Relaxed structures: Pd6CuSn2

In Pd6CuSn2, one Pd atom in 24 (13-fold site) was replaced by Ni or In. All runs used one cell of 36 atoms, in which the atoms and the lattice relaxed.

Pd6CuSn2 (P42/mnm), relaxed in r2SCAN:
{"group": "P4_2/mnm", "cell": {"a": 8.19, "c": 4.184}, "sites": [["Cu", "2a", 0, 0, 0], ["Pd", "4f", 0.1313, 0.8687, 0.5], ["Pd", "8i", 0.0244, 0.3266, 0], ["Sn", "4g", 0.1964, 0.1964, 0.5]]}

Pd6CuSn2 (P42/mnm), relaxed in PBEsol:
{"group": "P4_2/mnm", "cell": {"a": 8.145, "c": 4.145}, "sites": [["Cu", "2a", 0, 0, 0], ["Pd", "4f", 0.1322, 0.8678, 0.5], ["Pd", "8i", 0.0236, 0.3276, 0], ["Sn", "4g", 0.1956, 0.1956, 0.5]]}

Ni substituting for Pd (13-fold site) in Pd6CuSn2 (P42/mnm), 1 in 24, relaxed in r2SCAN:
{"group": "Imm2", "cell": {"a": 8.354, "b": 11.571, "c": 11.527}, "sites": [["Cu", "2a", 0, 0, 0.0006], ["Cu", "2b", 0, 0.5, 0.5007], ["Cu", "4c", 0.243, 0, 0.4961], ["Ni", "2a", 0, 0, 0.3664], ["Pd", "2a", 0, 0, 0.6327], ["Pd", "2b", 0, 0.5, 0.1287], ["Pd", "2b", 0, 0.5, 0.8692], ["Pd", "4d", 0, 0.1485, 0.1795], ["Pd", "4d", 0, 0.1517, 0.8246], ["Pd", "4d", 0, 0.3474, 0.6743], ["Pd", "4d", 0, 0.3495, 0.3248], ["Pd", "8e", 0.2482, 0.1746, 0.349], ["Pd", "8e", 0.2496, 0.3248, 0.1509], ["Pd", "8e", 0.2497, 0.1316, 0.0007], ["Sn", "4c", 0.2498, 0.5, 0.6979], ["Sn", "4c", 0.2498, 0.5, 0.3041], ["Sn", "4d", 0, 0.1912, 0.4976], ["Sn", "4d", 0, 0.3027, 0.0007]]}

Ni substituting for Pd (13-fold site) in Pd6CuSn2 (P42/mnm), 1 in 24, relaxed in PBEsol:
{"group": "Imm2", "cell": {"a": 8.274, "b": 11.509, "c": 11.468}, "sites": [["Cu", "2a", 0, 0, 0.0005], ["Cu", "2b", 0, 0.5, 0.5007], ["Cu", "4c", 0.2429, 0, 0.4963], ["Ni", "2a", 0, 0, 0.3653], ["Pd", "2a", 0, 0, 0.634], ["Pd", "2b", 0, 0.5, 0.1295], ["Pd", "2b", 0, 0.5, 0.8686], ["Pd", "4d", 0, 0.1495, 0.1793], ["Pd", "4d", 0, 0.1525, 0.8246], ["Pd", "4d", 0, 0.3466, 0.6745], ["Pd", "4d", 0, 0.3485, 0.3247], ["Pd", "8e", 0.2484, 0.1747, 0.3481], ["Pd", "8e", 0.2497, 0.3247, 0.1518], ["Pd", "8e", 0.2499, 0.1327, 0.0006], ["Sn", "4c", 0.2497, 0.5, 0.6969], ["Sn", "4c", 0.2497, 0.5, 0.3049], ["Sn", "4d", 0, 0.1907, 0.4978], ["Sn", "4d", 0, 0.3035, 0.0007]]}

In substituting for Pd (13-fold site) in Pd6CuSn2 (P42/mnm), 1 in 24, relaxed in r2SCAN:
{"group": "Imm2", "cell": {"a": 8.452, "b": 11.54, "c": 11.68}, "sites": [["Cu", "2a", 0, 0, 0.9948], ["Cu", "2b", 0, 0.5, 0.4997], ["Cu", "4c", 0.2467, 0.5, 0.0063], ["In", "2a", 0, 0, 0.367], ["Pd", "2a", 0, 0, 0.6236], ["Pd", "2b", 0, 0.5, 0.1329], ["Pd", "2b", 0, 0.5, 0.8764], ["Pd", "4d", 0, 0.1425, 0.1746], ["Pd", "4d", 0, 0.1491, 0.8211], ["Pd", "4d", 0, 0.3471, 0.323], ["Pd", "4d", 0, 0.3503, 0.6867], ["Pd", "8e", 0.2421, 0.1685, 0.3513], ["Pd", "8e", 0.2464, 0.3207, 0.1527], ["Pd", "8e", 0.2476, 0.1316, 0.9945], ["Sn", "4c", 0.2391, 0.5, 0.6849], ["Sn", "4c", 0.2487, 0.5, 0.2995], ["Sn", "4d", 0, 0.212, 0.5106], ["Sn", "4d", 0, 0.301, 0.9989]]}

In substituting for Pd (13-fold site) in Pd6CuSn2 (P42/mnm), 1 in 24, relaxed in PBEsol:
{"group": "Imm2", "cell": {"a": 8.363, "b": 11.486, "c": 11.616}, "sites": [["Cu", "2a", 0, 0, 0.9951], ["Cu", "2b", 0, 0.5, 0.4995], ["Cu", "4c", 0.2473, 0.5, 0.0058], ["In", "2a", 0, 0, 0.3661], ["Pd", "2a", 0, 0, 0.626], ["Pd", "2b", 0, 0.5, 0.1337], ["Pd", "2b", 0, 0.5, 0.875], ["Pd", "4d", 0, 0.1436, 0.1744], ["Pd", "4d", 0, 0.1499, 0.8216], ["Pd", "4d", 0, 0.3458, 0.3229], ["Pd", "4d", 0, 0.3489, 0.6863], ["Pd", "8e", 0.2429, 0.1693, 0.3501], ["Pd", "8e", 0.2466, 0.321, 0.1535], ["Pd", "8e", 0.2478, 0.1325, 0.9948], ["Sn", "4c", 0.2386, 0.5, 0.6846], ["Sn", "4c", 0.2485, 0.5, 0.3006], ["Sn", "4d", 0, 0.2104, 0.5102], ["Sn", "4d", 0, 0.302, 0.999]]}
